Relaxed structures: ThNiIn

Films of ThNiIn with (10-10) faces were cut to different thicknesses. Each has the bulk's composition, and bare surfaces. Indices refer to the conventional cell of the ordered crystal (P-62m). The in-plane lattice was held at the bulk's, and all atoms relaxed.

ThNiIn (P-62m), relaxed in r2SCAN:
{"group": "P-62m", "cell": {"a": 7.32, "c": 4.154}, "sites": [["In", "3f", 0, 0.7577, 0], ["Ni", "1b", 0, 0, 0.5], ["Ni", "2c", "1/3", "2/3", 0], ["Th", "3g", 0, 0.4183, 0.5]]}

ThNiIn (P-62m), relaxed in PBEsol:
{"group": "P-62m", "cell": {"a": 7.228, "c": 4.13}, "sites": [["In", "3f", 0, 0.7566, 0], ["Ni", "1b", 0, 0, 0.5], ["Ni", "2c", "1/3", "2/3", 0], ["Th", "3g", 0, 0.4178, 0.5]]}

The (10-10) surface of ThNiIn (P-62m), 6.3 Å film, relaxed in r2SCAN:
9
Lattice="7.3205 0 0 0 4.1543 0 0 0 18.231" pbc="T T F"
Th 5.318 2.077 6.64
In 2.712 0 7.331
Ni 7.215 0 7.286
In 5.333 0 9.116
Th 0.714 2.077 9.116
Ni 3.726 2.077 9.116
In 2.712 0 10.9
Ni 7.215 0 10.945
Th 5.318 2.077 11.591

The (10-10) surface of ThNiIn (P-62m), 6.3 Å film, relaxed in PBEsol:
9
Lattice="7.2283 0 0 0 4.1303 0 0 0 18.231" pbc="T T F"
Th 5.274 2.065 6.67
Ni 7.126 0 7.294
In 2.675 0 7.35
In 5.258 0 9.116
Th 0.692 2.065 9.116
Ni 3.654 2.065 9.116
In 2.675 0 10.881
Ni 7.126 0 10.937
Th 5.274 2.065 11.561

The (10-10) surface of ThNiIn (P-62m), 12.5 Å film, relaxed in r2SCAN:
18
Lattice="7.3205 0 0 0 4.1543 0 0 0 24.4908" pbc="T T F"
Th 5.267 2.077 6.651
In 2.687 0 7.271
Ni 7.176 0 7.26
Th 0.658 2.077 9.033
Ni 3.71 2.077 8.975
In 5.418 0 9.201
In 2.795 0 10.552
Ni 0.028 0 11.205
Th 5.203 2.077 11.78
Th 1.543 2.077 12.711
Ni 3.689 0 13.285
In 6.455 0 13.939
In 1.758 0 15.29
Ni 0.05 2.077 15.516
Th 4.318 2.077 15.458
Ni 3.515 0 17.231
In 6.348 0 17.22
Th 1.606 2.077 17.84

The (10-10) surface of ThNiIn (P-62m), 12.5 Å film, relaxed in PBEsol:
18
Lattice="7.2283 0 0 0 4.1303 0 0 0 24.4908" pbc="T T F"
Th 5.229 2.065 6.713
In 2.658 0 7.322
Ni 7.09 0 7.31
Ni 3.653 2.065 9.023
Th 0.648 2.065 9.079
In 5.35 0 9.24
In 2.749 0 10.581
Ni 0.022 0 11.224
Th 5.128 2.065 11.782
Th 1.514 2.065 12.709
Ni 3.636 0 13.267
In 6.363 0 13.909
In 1.736 0 15.251
Th 4.262 2.065 15.412
Ni 0.039 2.065 15.468
Ni 3.476 0 17.181
In 6.272 0 17.168
Th 1.615 2.065 17.777

The (10-10) surface of ThNiIn (P-62m), 18.8 Å film, relaxed in r2SCAN:
27
Lattice="7.3205 0 0 0 4.1543 0 0 0 30.7505" pbc="T T F"
Th 5.27 2.077 6.604
In 2.689 0 7.244
Ni 7.176 0 7.215
Ni 3.705 2.077 8.945
Th 0.655 2.077 8.996
In 5.415 0 9.154
In 2.783 0 10.521
Ni 0.025 0 11.176
Th 5.187 2.077 11.714
Th 1.546 2.077 12.7
Ni 3.667 0 13.278
In 6.449 0 13.843
In 1.772 0 15.375
Ni 0.001 2.077 15.375
Th 4.26 2.077 15.375
In 6.449 0 16.908
Ni 3.667 0 17.472
Th 1.546 2.077 18.05
Th 5.187 2.077 19.037
Ni 0.025 0 19.574
In 2.783 0 20.229
In 5.415 0 21.596
Th 0.655 2.077 21.755
Ni 3.705 2.077 21.805
In 2.689 0 23.506
Ni 7.176 0 23.536
Th 5.27 2.077 24.147

The (10-10) surface of ThNiIn (P-62m), 18.8 Å film, relaxed in PBEsol:
27
Lattice="7.2283 0 0 0 4.1303 0 0 0 30.7505" pbc="T T F"
Th 5.238 2.065 6.706
In 2.662 0 7.337
Ni 7.095 0 7.307
Ni 3.655 2.065 9.029
Th 0.649 2.065 9.083
In 5.351 0 9.234
In 2.741 0 10.592
Ni 0.021 0 11.233
Th 5.113 2.065 11.758
Th 1.517 2.065 12.739
Ni 3.613 0 13.303
In 6.355 0 13.856
In 1.75 0 15.375
Th 4.201 2.065 15.375
Ni 7.223 2.065 15.375
In 6.355 0 16.895
Ni 3.613 0 17.447
Th 1.517 2.065 18.012
Th 5.113 2.065 18.993
Ni 0.021 0 19.517
In 2.741 0 20.159
In 5.351 0 21.516
Th 0.649 2.065 21.667
Ni 3.655 2.065 21.722
In 2.662 0 23.414
Ni 7.095 0 23.443
Th 5.238 2.065 24.044
